Relaxed structures: LuAl2N3

In LuAl2N3, every Al atom was replaced by Ga or Y. Each began in the structure of LuAl2N3, and the atoms and the lattice relaxed within its symmetry.

LuAl2N3 (Imm2), relaxed in HSE06 (our DFT code):
{"group": "Imm2", "cell": {"a": 3.25, "b": 9.936, "c": 4.554}, "sites": [["Al", "4d", 0, 0.3279, 0.0025], ["Lu", "2a", 0, 0, 0.0029], ["N", "2b", 0, 0.5, 0.1897], ["N", "4d", 0, 0.1855, 0.2763]]}

LuAl2N3 (Imm2), relaxed in AM05 (VASP):
{"group": "Imm2", "cell": {"a": 3.247, "b": 9.934, "c": 4.549}, "sites": [["Al", "4d", 0, 0.3283, 0.0019], ["Lu", "2a", 0, 0, 0.0035], ["N", "2b", 0, 0.5, 0.1931], ["N", "4d", 0, 0.1845, 0.2748]]}

LuGa2N3 (Imm2), relaxed in PBEsol (our DFT code):
{"group": "Imm2", "cell": {"a": 3.314, "b": 10.06, "c": 4.644}, "sites": [["Ga", "4d", 0, 0.3296, 0.0012], ["Lu", "2a", 0, 0, 0.0021], ["N", "2b", 0, 0.5, 0.2087], ["N", "4d", 0, 0.1804, 0.2684]]}

LuGa2N3 (Imm2), relaxed in r2SCAN (our DFT code):
{"group": "Imm2", "cell": {"a": 3.319, "b": 10.068, "c": 4.656}, "sites": [["Ga", "4d", 0, 0.3295, 0.0014], ["Lu", "2a", 0, 0, 0.0016], ["N", "2b", 0, 0.5, 0.2072], ["N", "4d", 0, 0.1809, 0.2692]]}

LuGa2N3 (Imm2), relaxed in AM05 (VASP):
{"group": "Imm2", "cell": {"a": 3.314, "b": 10.064, "c": 4.646}, "sites": [["Ga", "4d", 0, 0.3295, 0.9987], ["Lu", "2a", 0, 0, 0.9979], ["N", "2b", 0, 0.5, 0.7926], ["N", "4d", 0, 0.1808, 0.731]]}

LuY2N3 (Imm2), relaxed in PBEsol (our DFT code):
{"group": "Imm2", "cell": {"a": 3.659, "b": 10.981, "c": 5.172}, "sites": [["Lu", "2a", 0, 0, 0.0007], ["N", "2b", 0, 0.5, 0.2604], ["N", "4d", 0, 0.1635, 0.2447], ["Y", "4d", 0, 0.3344, 0.9997]]}

LuY2N3 (Imm2), relaxed in r2SCAN (our DFT code):
{"group": "Imm2", "cell": {"a": 3.685, "b": 11.061, "c": 5.21}, "sites": [["Lu", "2a", 0, 0, 0.9993], ["N", "2b", 0, 0.5, 0.7392], ["N", "4d", 0, 0.1633, 0.7554], ["Y", "4d", 0, 0.3344, 0.0003]]}

LuY2N3 (Imm2), relaxed in AM05 (VASP):
{"group": "Imm2", "cell": {"a": 3.663, "b": 10.991, "c": 5.177}, "sites": [["Lu", "2a", 0, 0, 0.9993], ["N", "2b", 0, 0.5, 0.7406], ["N", "4d", 0, 0.1638, 0.7547], ["Y", "4d", 0, 0.3343, 0.0003]]}

LuGa2N3 (Imm2), held on the lattice of LuAl2N3, relaxed in HSE06 (our DFT code):
{"group": "Imm2", "cell": {"a": 3.25, "b": 9.936, "c": 4.554}, "sites": [["Ga", "4d", 0, 0.3293, 0.9988], ["Lu", "2a", 0, 0, 0.9957], ["N", "2b", 0, 0.5, 0.7967], ["N", "4d", 0, 0.1818, 0.7299]]}

LuGa2N3 (Imm2), held on the lattice of LuAl2N3, relaxed in PBEsol (our DFT code):
{"group": "Imm2", "cell": {"a": 3.245, "b": 9.926, "c": 4.546}, "sites": [["Ga", "4d", 0, 0.3297, 0.9992], ["Lu", "2a", 0, 0, 0.9951], ["N", "2b", 0, 0.5, 0.7936], ["N", "4d", 0, 0.181, 0.7314]]}

LuGa2N3 (Imm2), held on the lattice of LuAl2N3, relaxed in r2SCAN (our DFT code):
{"group": "Imm2", "cell": {"a": 3.243, "b": 9.918, "c": 4.56}, "sites": [["Ga", "4d", 0, 0.3295, 0.001], ["Lu", "2a", 0, 0, 0.0045], ["N", "2b", 0, 0.5, 0.2049], ["N", "4d", 0, 0.1815, 0.2694]]}

LuGa2N3 (Imm2), held on the lattice of LuAl2N3, relaxed in AM05 (VASP):
{"group": "Imm2", "cell": {"a": 3.246, "b": 9.933, "c": 4.55}, "sites": [["Ga", "4d", 0, 0.3296, 0.0009], ["Lu", "2a", 0, 0, 0.0049], ["N", "2b", 0, 0.5, 0.2051], ["N", "4d", 0, 0.1815, 0.2691]]}
